Relaxed structures: Sr2Ir2GaSi

In Sr2Ir2GaSi, a fraction x of the Ga atoms was replaced by Al. Every composition used one cell of 12 atoms with 2 of these sites, and the atoms and the lattice relaxed.

Sr2Ir2GaSi (P4mm), relaxed in LDA (GPAW):
{"group": "P4mm", "cell": {"a": 4.183, "c": 7.48}, "sites": [["Ga", "1b", 0.5, 0.5, 0.5005], ["Ir", "2c", 0, 0.5, 0.6878], ["Si", "1a", 0, 0, 0.8387], ["Sr", "1a", 0, 0, 0.3612], ["Sr", "1b", 0.5, 0.5, 0.002]]}

Sr2Ir2GaSi (P4mm), relaxed in r2SCAN-L (VASP):
{"group": "P4mm", "cell": {"a": 4.265, "c": 7.648}, "sites": [["Ga", "1a", 0, 0, 0.504], ["Ir", "2c", 0, 0.5, 0.6879], ["Si", "1b", 0.5, 0.5, 0.8351], ["Sr", "1a", 0, 0, 0.998], ["Sr", "1b", 0.5, 0.5, 0.3652]]}

Sr2Ir2GaSi (P4mm), relaxed in HISS (our DFT code):
{"group": "P4mm", "cell": {"a": 4.219, "c": 7.928}, "sites": [["Ga", "1b", 0.5, 0.5, 0.5166], ["Ir", "2c", 0, 0.5, 0.688], ["Si", "1a", 0, 0, 0.8225], ["Sr", "1a", 0, 0, 0.3713], ["Sr", "1b", 0.5, 0.5, 0.9916]]}

Sr4Ir4AlGaSi2 (I4mm), relaxed in PBEsol (our DFT code):
{"group": "I4mm", "cell": {"a": 5.968, "c": 15.276}, "sites": [["Al", "2a", 0, 0, 0.26], ["Ga", "2a", 0, 0, 0.7502], ["Ir", "8c", 0.2481, 0.2481, 0.8436], ["Si", "4b", 0, 0.5, 0.4172], ["Sr", "2a", 0, 0, 0.4983], ["Sr", "2a", 0, 0, 0.9995], ["Sr", "4b", 0, 0.5, 0.1806]]}

Sr4Ir4AlGaSi2 (I4mm), relaxed in LDA (GPAW):
{"group": "I4mm", "cell": {"a": 5.926, "c": 15.04}, "sites": [["Al", "2a", 0, 0, 0.2591], ["Ga", "2a", 0, 0, 0.7486], ["Ir", "8c", 0.248, 0.248, 0.8436], ["Si", "4b", 0, 0.5, 0.4186], ["Sr", "2a", 0, 0, 0.0007], ["Sr", "2a", 0, 0, 0.4994], ["Sr", "4b", 0, 0.5, 0.1793]]}

Sr4Ir4AlGaSi2 (I4mm), relaxed in r2SCAN-L (VASP):
{"group": "I4mm", "cell": {"a": 6.038, "c": 15.417}, "sites": [["Al", "2a", 0, 0, 0.2613], ["Ga", "2a", 0, 0, 0.7507], ["Ir", "8c", 0.2485, 0.2485, 0.8434], ["Si", "4b", 0, 0.5, 0.4166], ["Sr", "2a", 0, 0, 0.4975], ["Sr", "2a", 0, 0, 0.9986], ["Sr", "4b", 0, 0.5, 0.1816]]}

Sr4Ir4AlGaSi2 (I4mm), relaxed in HSE06 (our DFT code):
{"group": "I4mm", "cell": {"a": 5.993, "c": 15.729}, "sites": [["Al", "2a", 0, 0, 0.2639], ["Ga", "2a", 0, 0, 0.7548], ["Ir", "8c", 0.2488, 0.2488, 0.8437], ["Si", "4b", 0, 0.5, 0.4127], ["Sr", "2a", 0, 0, 0.496], ["Sr", "2a", 0, 0, 0.997], ["Sr", "4b", 0, 0.5, 0.1829]]}

Sr4Ir4AlGaSi2 (I4mm), relaxed in HISS (our DFT code):
{"group": "I4mm", "cell": {"a": 5.975, "c": 15.913}, "sites": [["Al", "2a", 0, 0, 0.2658], ["Ga", "2a", 0, 0, 0.757], ["Ir", "8c", 0.2489, 0.2489, 0.8436], ["Si", "4b", 0, 0.5, 0.4107], ["Sr", "2a", 0, 0, 0.4946], ["Sr", "2a", 0, 0, 0.9959], ["Sr", "4b", 0, 0.5, 0.1844]]}

Sr2Ir2AlSi (P4mm), relaxed in PBEsol (our DFT code):
{"group": "P4mm", "cell": {"a": 4.228, "c": 7.682}, "sites": [["Al", "1a", 0, 0, 0.5168], ["Ir", "2c", 0, 0.5, 0.687], ["Si", "1b", 0.5, 0.5, 0.8328], ["Sr", "1a", 0, 0, 0.9958], ["Sr", "1b", 0.5, 0.5, 0.3586]]}

Sr2Ir2AlSi (P4mm), relaxed in HSE06 (our DFT code):
{"group": "P4mm", "cell": {"a": 4.241, "c": 7.925}, "sites": [["Al", "1a", 0, 0, 0.5255], ["Ir", "2c", 0, 0.5, 0.6868], ["Si", "1b", 0.5, 0.5, 0.8239], ["Sr", "1a", 0, 0, 0.9912], ["Sr", "1b", 0.5, 0.5, 0.3639]]}

Sr2Ir2AlSi (P4mm), relaxed in LDA (SIESTA):
{"group": "P4mm", "cell": {"a": 4.205, "c": 7.437}, "sites": [["Al", "1a", 0, 0, 0.5095], ["Ir", "2c", 0, 0.5, 0.6866], ["Si", "1b", 0.5, 0.5, 0.8408], ["Sr", "1a", 0, 0, 0], ["Sr", "1b", 0.5, 0.5, 0.3544]]}
